Tetragonal Sc2HfZr3Zn6 from first principles

This crystal was built from ScZr2Zn3 (P4/mmm) by replacing 25% of the Zr by Hf in an ordered pattern.

The geometry is from r2SCAN (our DFT code, 500 eV cutoff) under symmetry constraints. Values from the hybrid HSE06 (our DFT code), PBEsol (our DFT code) and the machine-learned potential PET-MAD-S 1.6 follow a separate relaxation.

Computing times, on virtual CPUs of a shared AMD EPYC server
Method | k-points | One run
r2SCAN (our DFT code) | 7×7×7 | 1.9 min on 1 CPU
r2SCAN (VASP) | 7×7×7 | not given
PBEsol (our DFT code) | 7×7×7 | 67 s on 1 CPU
r2SCAN+SOC (our DFT code) | 7×7×7 | 3.5 min on 2 CPUs
HSE06 (our DFT code) | 7×7×7 | 77 s on 16 CPUs
HSE12s (our DFT code) | 7×7×7 | 86 s on 16 CPUs
PET-MAD-S 1.6 | n/a | under 1 s on 1 CPU
One run is the wall time to compute the 12-atom cell from scratch, at fixed geometry with those k-points, plus any analysis of its bands, orbitals and charges, which differs between methods.

HSE06 tends to make a metal's bands too wide and its moments too large, so a GGA is often nearer to measurement. The density of states is a broadened average over interpolated bands, and can be 20% or more from the value at the Fermi level itself.

data_Sc2HfZr3Zn6
_symmetry_space_group_name_H-M 'I4mm'
_symmetry_Int_Tables_number 107
_cell_length_a 4.668
_cell_length_b 4.668
_cell_length_c 20.083
_cell_angle_alpha 90
_cell_angle_beta 90
_cell_angle_gamma 90
loop_
_atom_site_label
_atom_site_fract_x
_atom_site_fract_y
_atom_site_fract_z
Sc1 0 0 0.0014
Sc2 0 0 0.4992
Zn1 0 0.5 0.2488
Zn2 0 0.5 0.0827
Zn3 0 0.5 0.4185
Hf1 0 0 0.1665
Zr1 0 0 0.6666
Zr2 0 0 0.3322
Zr3 0 0 0.8342

Property | Method and value
Formation energy (eV/atom) | r2SCAN gives −0.335, HSE06 gives −0.307, PBEsol gives −0.308, PET-MAD-S 1.6 gives −0.340
Volume per atom (Å³) | r2SCAN gives 18.23, HSE06 gives 18.49, PBEsol gives 17.75, PET-MAD-S 1.6 gives 18.29
Bulk modulus (GPa) | PET-MAD-S 1.6 gives 94
Density of states within 0.4 eV of E_F (states/eV per atom) | r2SCAN gives 0.65, HSE06 gives 0.49, PBEsol gives 0.73

It has no band gap in r2SCAN, and the states at the Fermi level are mainly Zr d and Sc d. It has none in HSE06 or HSE12s either.

At 0 K, PET-MAD-S 1.6 finds no imaginary vibration in a supercell of 48 atoms.